Relaxed structures: SnGe14Si

In SnGe14Si, every Sn atom was replaced by C or Pb. Each began in the structure of SnGe14Si, and the atoms and the lattice relaxed within its symmetry.

SnGe14Si (P3m1), relaxed in PBEsol (GPAW):
{"group": "P3m1", "cell": {"a": 4.038, "c": 26.539}, "sites": [["Ge", "1a", 0, 0, 0.4284], ["Ge", "1a", 0, 0, 0.8296], ["Ge", "1b", "1/3", "2/3", 0.0425], ["Ge", "1b", "1/3", "2/3", 0.1973], ["Ge", "1b", "1/3", "2/3", 0.2892], ["Ge", "1b", "1/3", "2/3", 0.4591], ["Ge", "1b", "1/3", "2/3", 0.5516], ["Ge", "1b", "1/3", "2/3", 0.7063], ["Ge", "1b", "1/3", "2/3", 0.7988], ["Ge", "1b", "1/3", "2/3", 0.9498], ["Ge", "1c", "2/3", "1/3", 0.0731], ["Ge", "1c", "2/3", "1/3", 0.1666], ["Ge", "1c", "2/3", "1/3", 0.5822], ["Ge", "1c", "2/3", "1/3", 0.6757], ["Si", "1a", 0, 0, 0.9211], ["Sn", "1a", 0, 0, 0.3287]]}

SnGe14Si (P3m1), relaxed in LDA (VASP):
{"group": "P3m1", "cell": {"a": 4.017, "c": 26.412}, "sites": [["Ge", "1a", 0, 0, 0.4286], ["Ge", "1a", 0, 0, 0.8296], ["Ge", "1b", "1/3", "2/3", 0.0424], ["Ge", "1b", "1/3", "2/3", 0.1972], ["Ge", "1b", "1/3", "2/3", 0.2891], ["Ge", "1b", "1/3", "2/3", 0.4592], ["Ge", "1b", "1/3", "2/3", 0.5517], ["Ge", "1b", "1/3", "2/3", 0.7063], ["Ge", "1b", "1/3", "2/3", 0.7987], ["Ge", "1b", "1/3", "2/3", 0.9497], ["Ge", "1c", "2/3", "1/3", 0.073], ["Ge", "1c", "2/3", "1/3", 0.1665], ["Ge", "1c", "2/3", "1/3", 0.5823], ["Ge", "1c", "2/3", "1/3", 0.6758], ["Si", "1a", 0, 0, 0.9211], ["Sn", "1a", 0, 0, 0.3288]]}

CGe14Si (P3m1), relaxed in PBEsol (GPAW):
{"group": "P3m1", "cell": {"a": 3.914, "c": 25.776}, "sites": [["C", "1a", 0, 0, 0.3295], ["Ge", "1a", 0, 0, 0.4078], ["Ge", "1a", 0, 0, 0.83], ["Ge", "1b", "1/3", "2/3", 0.0504], ["Ge", "1b", "1/3", "2/3", 0.2133], ["Ge", "1b", "1/3", "2/3", 0.3085], ["Ge", "1b", "1/3", "2/3", 0.4432], ["Ge", "1b", "1/3", "2/3", 0.5378], ["Ge", "1b", "1/3", "2/3", 0.7013], ["Ge", "1b", "1/3", "2/3", 0.7961], ["Ge", "1b", "1/3", "2/3", 0.9552], ["Ge", "1c", "2/3", "1/3", 0.084], ["Ge", "1c", "2/3", "1/3", 0.1798], ["Ge", "1c", "2/3", "1/3", 0.5719], ["Ge", "1c", "2/3", "1/3", 0.6675], ["Si", "1a", 0, 0, 0.9239]]}

PbGe14Si (P3m1), relaxed in PBEsol (GPAW):
{"group": "P3m1", "cell": {"a": 4.045, "c": 26.761}, "sites": [["Ge", "1a", 0, 0, 0.4318], ["Ge", "1a", 0, 0, 0.8296], ["Ge", "1b", "1/3", "2/3", 0.0407], ["Ge", "1b", "1/3", "2/3", 0.1944], ["Ge", "1b", "1/3", "2/3", 0.2855], ["Ge", "1b", "1/3", "2/3", 0.462], ["Ge", "1b", "1/3", "2/3", 0.5539], ["Ge", "1b", "1/3", "2/3", 0.7074], ["Ge", "1b", "1/3", "2/3", 0.7991], ["Ge", "1b", "1/3", "2/3", 0.9487], ["Ge", "1c", "2/3", "1/3", 0.071], ["Ge", "1c", "2/3", "1/3", 0.1639], ["Ge", "1c", "2/3", "1/3", 0.5842], ["Ge", "1c", "2/3", "1/3", 0.6771], ["Pb", "1a", 0, 0, 0.3301], ["Si", "1a", 0, 0, 0.9204]]}

PbGe14Si (P3m1), relaxed in LDA (VASP):
{"group": "P3m1", "cell": {"a": 4.025, "c": 26.652}, "sites": [["Ge", "1a", 0, 0, 0.4323], ["Ge", "1a", 0, 0, 0.8296], ["Ge", "1b", "1/3", "2/3", 0.0405], ["Ge", "1b", "1/3", "2/3", 0.1941], ["Ge", "1b", "1/3", "2/3", 0.285], ["Ge", "1b", "1/3", "2/3", 0.4624], ["Ge", "1b", "1/3", "2/3", 0.5542], ["Ge", "1b", "1/3", "2/3", 0.7075], ["Ge", "1b", "1/3", "2/3", 0.7991], ["Ge", "1b", "1/3", "2/3", 0.9486], ["Ge", "1c", "2/3", "1/3", 0.0708], ["Ge", "1c", "2/3", "1/3", 0.1636], ["Ge", "1c", "2/3", "1/3", 0.5845], ["Ge", "1c", "2/3", "1/3", 0.6773], ["Pb", "1a", 0, 0, 0.3303], ["Si", "1a", 0, 0, 0.9204]]}
